Computed properties of In2Si5 (R-3m)

In2Si5 was modelled from In2Sn5 (R-3m) by replacing Sn by Si.

We optimised the atoms and lattice with plane-wave r2SCAN in VASP, keeping the symmetry. We then ran RPA@r2SCAN (VASP) on the result. For comparison we relaxed it with PBEsol (VASP) and the machine-learned potential PET-OMat-S.

Computing times, on virtual CPUs of a shared Intel Xeon server
Method | k-points | One run
r2SCAN (VASP) | 9×9×9 | not given
r2SCAN (GPAW) | 9×9×9 | 15 min on 6 CPUs
PBEsol (VASP) | 9×9×9 | not given
MS-PBEl (VASP) | 9×9×9 | not given
RPA@r2SCAN (VASP) | n/a | not given
PET-OMat-S | n/a | under 1 s on 1 CPU
One run is the wall time to compute the 7-atom cell from scratch, at fixed geometry with those k-points, plus any analysis of its bands, orbitals and charges, which differs between methods. The RPA's time for a cell covers about twenty starts of its program, on the primitive cell and several k-meshes, which count as one run.

An atom moved by 1.0 Å as the cell relaxed, so its bonds may not be those that it was built with. The cell's proportions changed by 36% as it relaxed. A machine-learned potential finds that this structure, once disturbed, distorts and gains at least 103 meV per atom. In a related crystal, the density of states at E_F still moved on a denser k-mesh. The RPA's numerical error is about 5 meV per atom in a crystal with a clear gap and 15 in one without, or at times three times that, so it doesn't resolve smaller differences. The density of states is a broadened average over interpolated bands, and can be 20% or more from the value at the Fermi level itself.

data_In2Si5
_symmetry_space_group_name_H-M 'R-3m'
_symmetry_Int_Tables_number 166
_cell_length_a 4.19
_cell_length_b 4.19
_cell_length_c 26.731
_cell_angle_alpha 90
_cell_angle_beta 90
_cell_angle_gamma 120
loop_
_atom_site_label
_atom_site_fract_x
_atom_site_fract_y
_atom_site_fract_z
In1 0 0 0.1282
Si1 0 0 0
Si2 0 0 0.2866
Si3 0 0 0.3855

At 0 K, PET-OMat-S finds almost no stiffness against one strain. In r2SCAN it is unstable against its elements.

Property | Method and value
Formation energy (eV/atom) | r2SCAN gives 0.514, PBEsol gives 0.323, RPA@r2SCAN gives 0.520, PET-OMat-S gives 0.396
Volume per atom (Å³) | r2SCAN gives 19.35, PBEsol gives 18.90, PET-OMat-S gives 19.95
Density of states at E_F (states/eV per atom) | r2SCAN gives 0.34, PBEsol gives 0.36

It has no band gap in r2SCAN.